Computed properties of Sr2ZrO2S2 (I4/mmm)

The starting structure is a calculated one from the Alexandria database (agm004540384).

How was it computed?
The geometry is from HSE06 (VASP, 520 eV cutoff) under symmetry constraints. Values from r2SCAN (VASP) and the machine-learned potential SevenNet-0 follow a separate relaxation.

Computing times, on virtual CPUs of a shared AMD EPYC server
Method | k-points | One run
HSE06 (VASP) | 3×3×3 | not given
r2SCAN (VASP) | 6×6×6 | not given
TASK (VASP) | 6×6×6 | not given
mBJ (VASP) | 6×6×6 | not given
CAM-B3LYP (our DFT code) | 3×3×3 | 28 s on 1 CPU
HSE06+BSE (VASP) | 7×7×7 | not given
SevenNet-0 | n/a | under 1 s on 1 CPU
One run is the wall time to compute the 7-atom cell from scratch, at fixed geometry with those k-points, plus any analysis of its bands, orbitals and charges, which differs between methods. Semilocal runs correct the energies, forces and stresses of HSE06 (VASP) for a coarse k-mesh, and a single run's time leaves them out. The time of a method with +BSE in its name includes its semilocal bands and screening, but not the run whose gap it borrows.

A machine-learned potential finds that this structure, once disturbed, distorts and gains at least 7 meV per atom. The formation energy's elemental references include the S8 molecule. Optical values are for the mean permittivity over polarisations, from direct transitions, broadened by 0.1 eV or more, and lack excitons, local fields and phonons. They have a k-mesh of their own (10×10×10), which can leave them a few per cent off. For HSE06 they come from its own bands, often on a coarser mesh. The onset of absorption is not the band gap. In tests on known crystals, it was typically 23% too low in PBEsol and 8% too low in r2SCAN, but 9% too high with the hybrid HSE06. The HSE06 k-mesh is coarse, which can put its gap about 0.1 eV off.

Where are the atoms?
The crystal is tetragonal (I4/mmm). Its primitive cell in extended XYZ format, in Å:
7
Lattice="0 -4.1856 0 -4.1856 0 0 2.0928 -2.0928 -7.7115" pbc="T T T"
O 0 -2.093 0
O -2.093 0 0
S -2.093 -2.093 -5.129
S 0 -4.186 -2.582
Sr -2.093 -2.093 -2.072
Sr 0 -4.186 -5.639
Zr 0 0 0

What does the calculation predict?
Property | Method and value
Band gap (eV) | HSE06 gives 3.54, r2SCAN gives 2.83
Formation energy (eV/atom) | HSE06 gives −2.801, r2SCAN gives −2.963, SevenNet-0 gives −2.610
Volume per atom (Å³) | HSE06 gives 19.30, r2SCAN gives 19.40, SevenNet-0 gives 19.56
Onset of strong absorption (10 per μm), in eV | HSE06 gives 4.09, r2SCAN gives 3.46

In HSE06 the gap is direct; the valence edge is mainly S p; the conduction edge is mainly Zr d. CAM-B3LYP typically makes a semiconductor's gap 2.5 eV too wide. The hybrid CAM-B3LYP in our DFT code disagrees on the band gap, giving 6.42 eV. Excitons were added by the Bethe-Salpeter equation (HSE06+BSE, in VASP), on r2SCAN bands moved rigidly to the gap of HSE06. The equation's k-mesh and limited bands can put its refractive index 5% off, or 10% near the absorption edge. HSE06's gap is often 1 to 3 eV too narrow in a wide-gap crystal, and about 1 eV in a thin film, which puts the excitons too low by as much, and an index up to 15% too high. In HSE06+BSE, the mean refractive index at 589 nm is 2.42.

What is known of its stability?
At 0 K, PBEsol in the program VASP finds no imaginary vibration at the zone centre, though SevenNet-0 finds it unstable, with imaginary vibration in a supercell of 28 atoms (down to 122i cm⁻¹).